Relaxed structures: TiO2

The amount of As in TiO2 was varied, by putting it in place of one Ti atom in cells of 24 and 12 atoms. In each cell the atoms and the lattice relaxed.

As substituting for Ti in TiO2 (P21/c), 12.5% As, spin-polarized, relaxed in PBEsol:
24
Lattice="3.9764 -0.0574 5.0188 -4.85 4.8808 -0.0525 -4.7513 -4.7831 -0.0186" pbc="T T T"
O -4.556 -1.099 0.134
O -4.623 3.759 0.131
O -2.851 -3.317 0.706
O -2.846 1.591 0.687
Ti -5.962 -2.156 0.991
Ti -6.09 2.728 1.015
Ti -3.964 0.303 1.387
As 0.987 0.134 1.621
O -2.384 -0.85 1.748
O -7.132 -0.817 1.76
O -5.444 1.27 2.241
O -0.625 1.227 2.285
O -4.968 -1.209 2.636
O -0.178 -1.266 2.67
O 1.556 0.82 3.247
O -3.253 0.891 3.181
Ti -1.678 -0.238 3.532
Ti -6.404 -0.193 3.563
Ti 0.435 -2.709 3.931
Ti 0.373 2.172 3.914
O -2.824 -1.496 4.257
O -2.846 3.293 4.253
O -1.135 -3.551 4.7
O -1.086 1.195 4.783

As substituting for Ti in TiO2 (P21/c), 25% As, relaxed in PBEsol:
12
Lattice="4.8272 -0.1053 0.0818 -0.1059 4.7969 -0.0223 -0.7806 -0.0045 5.0202" pbc="T T T"
O 0.123 3.731 0.185
O 1.888 1.399 0.7
Ti 3.559 2.503 1.078
As 1.005 0.104 1.642
O 2.385 3.828 1.874
O 4.244 1.089 2.323
O -0.243 3.543 2.691
O 1.602 0.829 3.242
Ti 3.121 4.488 3.653
Ti 0.399 2.129 3.947
O 1.917 3.258 4.39
O 3.646 1.222 4.753
